Relaxed structures: RbCdBiBr6

In RbCdBiBr6, a fraction x of the Br atoms was replaced by Cl. Every composition used one cell of 9 atoms with 6 of these sites, and the atoms and the lattice relaxed.

RbCdBiBr6 (P312), relaxed in LDA (VASP) (doubtful: it relaxed to a cell whose proportions differ from the given one's by over 8%):
{"group": "P312", "cell": {"a": 7.225, "c": 6.908}, "sites": [["Bi", "1f", "2/3", "1/3", 0.5], ["Br", "6l", 0.3217, 0.0419, 0.7379], ["Cd", "1b", 0, 0, 0.5], ["Rb", "1c", "1/3", "2/3", 0]]}

RbCdBiBr5Cl (P1), relaxed in PBEsol (GPAW):
9
Lattice="7.2721 -0.0093 0.1515 -3.6441 6.172 -0.0691 0.1571 0.0078 7.3971" pbc="T T T"
Br 1.481 2.194 2.143
Br 4.735 0.072 2.183
Br 4.991 3.913 2.221
Bi 0.058 4.116 3.711
Cd 3.694 2.059 3.792
Cl 2.825 0.048 5.263
Br 5.834 2.311 5.524
Br 2.307 3.777 5.452
Rb 0.289 0.016 7.246

RbCdBiBr5Cl (P1), relaxed in r2SCAN (VASP):
9
Lattice="7.3445 -0.0107 0.1577 -3.6815 6.2164 -0.071 0.164 0.0092 7.4415" pbc="T T T"
Br -2.302 3.975 2.091
Br 4.799 0.06 2.2
Br 1.482 2.194 2.166
Bi 0.061 4.144 3.733
Cd 3.733 2.076 3.813
Cl 2.861 0.038 5.294
Br 2.32 3.819 5.484
Br 5.902 2.328 5.561
Rb 0.298 0.017 7.283

RbCdBiBr2Cl4 (C2), relaxed in PBEsol (GPAW):
{"group": "C2", "cell": {"a": 7.112, "b": 12.027, "c": 7.205, "beta": 92.95}, "sites": [["Bi", "2b", 0, 0.6641, 0.5], ["Br", "4c", 0.21, 0.8143, 0.7383], ["Cd", "2b", 0, 0.3298, 0.5], ["Cl", "4c", 0.1396, 0.492, 0.7082], ["Cl", "4c", 0.193, 0.1858, 0.7062], ["Rb", "2a", 0, 0.0219, 0]]}

RbCdBiBr2Cl4 (C2), relaxed in r2SCAN (VASP):
{"group": "C2", "cell": {"a": 7.185, "b": 12.085, "c": 7.264, "beta": 93.19}, "sites": [["Bi", "2b", 0, 0.6645, 0.5], ["Br", "4c", 0.209, 0.8149, 0.7386], ["Cd", "2b", 0, 0.3293, 0.5], ["Cl", "4c", 0.1411, 0.4927, 0.7073], ["Cl", "4c", 0.1944, 0.184, 0.7044], ["Rb", "2a", 0, 0.0229, 0]]}

RbCdBiBr2Cl4 (C2), relaxed in LDA (VASP):
{"group": "C2", "cell": {"a": 7.108, "b": 11.854, "c": 6.758, "beta": 93.16}, "sites": [["Bi", "2b", 0, 0.6659, 0.5], ["Br", "4c", 0.2158, 0.813, 0.7559], ["Cd", "2b", 0, 0.3296, 0.5], ["Cl", "4c", 0.1337, 0.492, 0.7237], ["Cl", "4c", 0.1957, 0.1876, 0.7187], ["Rb", "2a", 0, 0.0193, 0]]}

RbCdBiBrCl5 (P1), relaxed in PBEsol (GPAW):
9
Lattice="7.0153 -0.0575 0.0955 -3.5575 6.0315 0.0857 0.0989 0.1593 7.1515" pbc="T T T"
Br 1.412 2.277 1.969
Cl 4.536 0.17 2.173
Cl -2.212 3.935 2.163
Cd 3.546 2.073 3.687
Bi 0.024 4.098 3.679
Cl 2.23 3.732 5.232
Cl 5.636 2.261 5.268
Cl -0.858 6.122 5.264
Rb 3.472 5.998 7.229

RbCdBiBrCl5 (P1), relaxed in r2SCAN (VASP):
9
Lattice="7.0756 -0.0657 0.1009 -3.5947 6.0761 0.0888 0.1044 0.166 7.2067" pbc="T T T"
Br 1.404 2.279 1.992
Cl 4.592 0.166 2.201
Cl -2.23 3.99 2.19
Cd 3.575 2.087 3.716
Bi 0.022 4.128 3.708
Cl 5.692 2.279 5.315
Cl 2.241 3.767 5.267
Cl -0.868 6.151 5.307
Rb 3.498 6.036 7.286

RbCdBiCl6 (P312), relaxed in PBEsol (GPAW):
{"group": "P312", "cell": {"a": 6.929, "c": 7.079}, "sites": [["Bi", "1f", "2/3", "1/3", 0.5], ["Cd", "1b", 0, 0, 0.5], ["Cl", "6l", 0.323, 0.0348, 0.716], ["Rb", "1c", "1/3", "2/3", 0]]}

RbCdBiCl6 (P312), relaxed in r2SCAN (VASP):
{"group": "P312", "cell": {"a": 6.985, "c": 7.129}, "sites": [["Bi", "1f", "2/3", "1/3", 0.5], ["Cd", "1b", 0, 0, 0.5], ["Cl", "6l", 0.3247, 0.0346, 0.7155], ["Rb", "1c", "1/3", "2/3", 0]]}

RbCdBiCl6 (P312), relaxed in LDA (VASP):
{"group": "P312", "cell": {"a": 6.89, "c": 6.614}, "sites": [["Bi", "1f", "2/3", "1/3", 0.5], ["Cd", "1b", 0, 0, 0.5], ["Cl", "6l", 0.3219, 0.0403, 0.7321], ["Rb", "1c", "1/3", "2/3", 0]]}
